Relaxed structures: GaAl3PSbAs2

One point defect at a time was put into GaAl3PSbAs2: Ga-on-Al antisite (next to 2 As and 2 P); Al vacancy (next to 2 As, 1 P and 1 Sb). The perfect cell has 32 atoms. Its lattice was held, and the atoms relaxed.

A neutral Ga-on-Al antisite (next to 2 As and 2 P) in GaAl3PSbAs2 (Amm2), 32-atom cell, relaxed in PBE (VASP):
{"group": "Imm2", "cell": {"a": 8.216, "b": 16.402, "c": 11.58}, "sites": [["Al", "2b", 0, 0.5, 0.0052], ["Al", "4d", 0, 0.2499, 0.0053], ["Al", "8e", 0.2334, 0.3747, 0.252], ["Al", "8e", 0.2335, 0.125, 0.2524], ["As", "4c", 0.2486, 0.5, 0.8743], ["As", "4c", 0.2498, 0.5, 0.3735], ["As", "8e", 0.2487, 0.25, 0.8744], ["Ga", "2a", 0, 0, 0.0045], ["Ga", "2a", 0, 0, 0.4905], ["Ga", "2b", 0, 0.5, 0.4909], ["Ga", "4d", 0, 0.25, 0.4906], ["P", "4d", 0, 0.1255, 0.1252], ["P", "4d", 0, 0.375, 0.1244], ["Sb", "4d", 0, 0.125, 0.6267], ["Sb", "4d", 0, 0.375, 0.6268]]}

A neutral Al vacancy (next to 2 As, 1 P and 1 Sb) in GaAl3PSbAs2 (Amm2), 32-atom cell, relaxed in PBE (VASP):
31
Lattice="0 -8.2165 0 8.2009 -4.1082 5.79 -8.2009 4.1082 5.79" pbc="T T T"
Al 0.065 -8.132 0.082
Sb 2.05 -3.61 2.035
Al -2.076 -6.35 2.923
Al 2.05 -6.246 2.868
Al -2.108 -1.928 2.932
As 0.062 -2.298 4.132
As 4.038 -2.298 4.132
As -0.003 -6.22 4.311
As 4.103 -6.22 4.311
As -4.121 -6.101 4.364
As -4.146 -1.944 4.411
Ga 4.023 -8.407 5.455
Ga 0.077 -0.191 5.455
Al -0.035 -4.169 5.836
Al 4.135 -4.169 5.836
Ga -8.103 0.135 5.846
Ga -4.198 0.135 5.846
Al -4.166 -4.023 5.872
Sb 6.048 -8.259 7.223
Sb 2.05 -8.245 7.218
P -2.067 -4.137 7.223
P 2.05 -4.124 7.196
P 6.168 -4.137 7.223
P -6.151 -4.02 7.207
Sb -1.948 -0.043 7.223
Al -1.993 -6.037 8.722
Al 2.05 -6.004 8.703
Al -2.024 -2.241 8.713
Al 2.05 -2.22 8.706
As 0.045 -6.052 10.201
As 0.021 -1.993 10.154
